Computed properties of CsAgCdS2 (P2/c)

CsAgCdS2 was built from KAgCdS2 (P2/c) by replacing K by Cs.

The geometry is from r2SCAN (VASP, 450 eV cutoff) under symmetry constraints. Values from the hybrid HSE06 (VASP), PBEsol (VASP) and the machine-learned potential PET-OMAD-S follow a separate relaxation.

Computing times, on virtual CPUs of a shared Intel Xeon server
Method | k-points | One run
r2SCAN (VASP) | 4×5×4 | not given
r2SCAN (GPAW) | 4×5×4 | 8.3 min on 8 CPUs
PBEsol (VASP) | 4×5×4 | not given
OFR2 (VASP) | 4×5×4 | not given
HSE06 (VASP) | 3×3×3 | not given
r2SCANh (VASP) | 2×3×2 | not given
PET-OMAD-S | n/a | under 1 s on 1 CPU
One run is the wall time to compute the 10-atom cell from scratch, at fixed geometry with those k-points, plus any analysis of its bands, orbitals and charges, which differs between methods. Semilocal runs correct the energies, forces and stresses of HSE06 (VASP) for a coarse k-mesh, and a single run's time leaves them out.

The cell's proportions changed by 32% as it relaxed. To within 0.02 Å, the relaxed crystal has the higher symmetry Cmme. In a test of crystals so near a higher symmetry, about one in twenty had stopped over 1 meV per atom short of its minimum. The formation energy's elemental references include the S8 molecule. The HSE06 k-mesh is coarse, which can put its gap about 0.05 eV off.

data_CsAgCdS2
_symmetry_space_group_name_H-M 'P2/c'
_symmetry_Int_Tables_number 13
_cell_length_a 7.846
_cell_length_b 6.232
_cell_length_c 6.437
_cell_angle_alpha 90
_cell_angle_beta 114.21
_cell_angle_gamma 90
loop_
_atom_site_label
_atom_site_fract_x
_atom_site_fract_y
_atom_site_fract_z
S1 0.284 0.2126 0.892
Cs1 0 0.2635 0.25
Ag1 0.5 0.5 0
Cd1 0.5 0 0.75

Cd has 4 S at 2.60 Å.

Property | r2SCAN | HSE06 | PBEsol | PET-OMAD-S
Band gap (eV) | 2.41 | 2.96 | 1.93 | n/a
Formation energy (eV/atom) | −0.863 | −0.790 | −0.703 | −0.701
Volume per atom (Å³) | 28.71 | 29.62 | 27.33 | 27.31
Bulk modulus (GPa) | n/a | n/a | n/a | 20
Harmonic-mean electron mass (m_e) | 0.373 | n/a | 0.343 | n/a
Harmonic-mean hole mass (m_e) | 1.06 | n/a | 0.90 | n/a

In r2SCAN the gap is indirect; the valence edge is mainly S p and Ag d.

At 0 K, PET-OMAD-S finds no imaginary vibration in a supercell of 80 atoms.